Crystal record: W2VS5Te (P3m1)

W2VS5Te was built from W2MoS5Te (P3m1; itself made from WS2 by substitution) by replacing Mo by V.

How was it computed?
Structure relaxed by r2SCAN+D3(BJ) in our DFT code. Also run on that structure: the hybrid HSE06+D3(BJ) (our DFT code). Relaxed separately: rVV10 (our DFT code).

Computing times, on virtual CPUs of a shared AMD EPYC server
Method | k-points | One run
r2SCAN+D3(BJ) (our DFT code) | 12×12×2 | 1.7 min on 1 CPU
r2SCAN+D3(BJ) (VASP) | 12×12×2 | not given
rVV10 (our DFT code) | 12×12×2 | 83 s on 1 CPU
HSE06+D3(BJ) (our DFT code) | 11×11×2 | 2.2 min on 8 CPUs
PBEsol+DMFT (w2dynamics) | 14×14×2 | not given
One run is the wall time to compute the 9-atom cell from scratch, at fixed geometry with those k-points, plus any analysis of its bands, orbitals and charges, which differs between methods. DMFT's k-points and times are for primitive cells, which can have fewer atoms, and one run covers its bands and all the iterations of its loop.

r2SCAN+D3(BJ) tends to overstate a metal's moments. The formation energy's elemental references include the S8 molecule. HSE06+D3(BJ) tends to make a metal's bands too wide and its moments too large, so a GGA is often nearer to measurement. The density of states is a broadened average over interpolated bands, and can be 20% or more from the value at the Fermi level itself. Bulk W2VS5Te was computed with parallel spins. At its relaxed geometry under rVV10, the lower of two antiparallel starts ends within 15 meV per magnetic atom, so the true order is left open. That test may not hold for r2SCAN+D3(BJ), which finds much larger moments.

Where are the atoms?
The crystal is trigonal (P3m1). Its primitive cell in fractional coordinates:
a, b, c = 3.231, 3.231, 18.789 Å; α, β, γ = 90°, 90°, 120°
S 0 0 0.5664
S 0.6667 0.3333 0.9297
S 0.6667 0.3333 0.0936
S 0.3333 0.6667 0.2542
S 0.3333 0.6667 0.4096
V 0.6667 0.3333 0.3322
Te 0 0 0.7502
W 0 0 0.0116
W 0.3333 0.6667 0.6465

What does the calculation predict?
Property | r2SCAN+D3(BJ) | HSE06+D3(BJ) | rVV10
Formation energy (eV/atom) | −0.840 | n/a | −0.734
Spin moment per atom (μB) | 0.10 | 0.11 | 0.09
Volume per atom (Å³) | 18.87 | n/a | 19.50
Density of states at E_F (states/eV per atom) | 0.17 | 0.05 | 0.23

It has no band gap in r2SCAN+D3(BJ), and the states at the Fermi level are mainly V d. It has none in HSE06+D3(BJ) either. Dynamical mean-field theory (PBEsol+DMFT in w2dynamics; U = 4.9 eV and J = 0.64 eV on V d; a static U of 3 eV on S p and 2 eV on Te p) describes the paramagnet at 600 K. Such results depend on U and J, and some true Mott insulators stay metals. The paramagnet is a metal whose quasiparticles are damped, so its mass enhancement is rough. It has a mass enhancement of 1.5 and no large unscreened d moment.